CoNiRu4 (P4/mmm)

This crystal was modelled from RhNiCu4 (P4/mmm) by replacing Rh by Co, then replacing Cu by Ru.

The geometry is from r2SCAN (our DFT code, 500 eV cutoff) under symmetry constraints. Values from the hybrid HSE06 (our DFT code), PBEsol (our DFT code) and the machine-learned potential MACE-MPA-0 follow a separate relaxation.

Computing times, on virtual CPUs of a shared Intel Xeon server
Method | k-points | One run
r2SCAN (our DFT code) | 14×14×3 | 89 s on 1 CPU
PBEsol (our DFT code) | 14×14×3 | 61 s on 1 CPU
TM (VASP) | 14×14×3 | not given
r2SCAN+rVV10 (our DFT code) | 14×14×3 | 42 s on 1 CPU
HSE06 (our DFT code) | 11×11×3 | 65 s on 4 CPUs
MACE-MPA-0 | n/a | under 1 s on 1 CPU
PBEsol+DMFT (w2dynamics) | 18×18×4 | not given
One run is the wall time to compute the 6-atom cell from scratch, at fixed geometry with those k-points, plus any analysis of its bands, orbitals and charges, which differs between methods. DMFT's k-points and times are for primitive cells, which can have fewer atoms, and one run covers its bands and all the iterations of its loop.

The properties listed below are for a state with no moment on Co or Ni. HSE06 tends to make a metal's bands too wide and its moments too large, so a GGA is often nearer to measurement. The density of states is a broadened average over interpolated bands, and can be 20% or more from the value at the Fermi level itself.

data_CoNiRu4
_symmetry_space_group_name_H-M 'P4/mmm'
_symmetry_Int_Tables_number 123
_cell_length_a 2.626
_cell_length_b 2.626
_cell_length_c 10.896
_cell_angle_alpha 90
_cell_angle_beta 90
_cell_angle_gamma 90
loop_
_atom_site_label
_atom_site_fract_x
_atom_site_fract_y
_atom_site_fract_z
Ni1 0 0 0
Ru1 0 0 0.3362
Ru2 0.5 0.5 0.1667
Co1 0.5 0.5 0.5

At 0 K, r2SCAN finds no imaginary vibration at the zone centre. In r2SCAN it is unstable against its elements.

Property | r2SCAN | HSE06 | PBEsol | MACE-MPA-0
Formation energy (eV/atom) | 0.205 | 0.374 | 0.138 | 0.158
Volume per atom (Å³) | 12.53 | 12.31 | 12.38 | 13.10
Bulk modulus (GPa) | n/a | n/a | 303 | 250
Density of states at E_F (states/eV per atom) | 1.13 | 0.80 | 1.16 | n/a
Shear modulus (GPa) | n/a | n/a | 175 | 143
Debye temperature from elasticity (K) | n/a | n/a | 554 | 506
Highest phonon at Γ (cm⁻¹) | 255 | 269 | 260 | 224

It has no band gap in r2SCAN, and the states at the Fermi level are mainly Ru d and Co d. It has none in HSE06 either. Dynamical mean-field theory (PBEsol+DMFT in w2dynamics; U = 7.3 eV and J = 0.88 eV on Co d; U = 8.5 eV and J = 0.93 eV on Ni d; U = 4.7 eV and J = 0.62 eV on Ru d) describes the paramagnet at 600 K. Such results depend on U and J. The paramagnet is a Fermi liquid. It has a mass enhancement of 1.4 and no large unscreened d moment.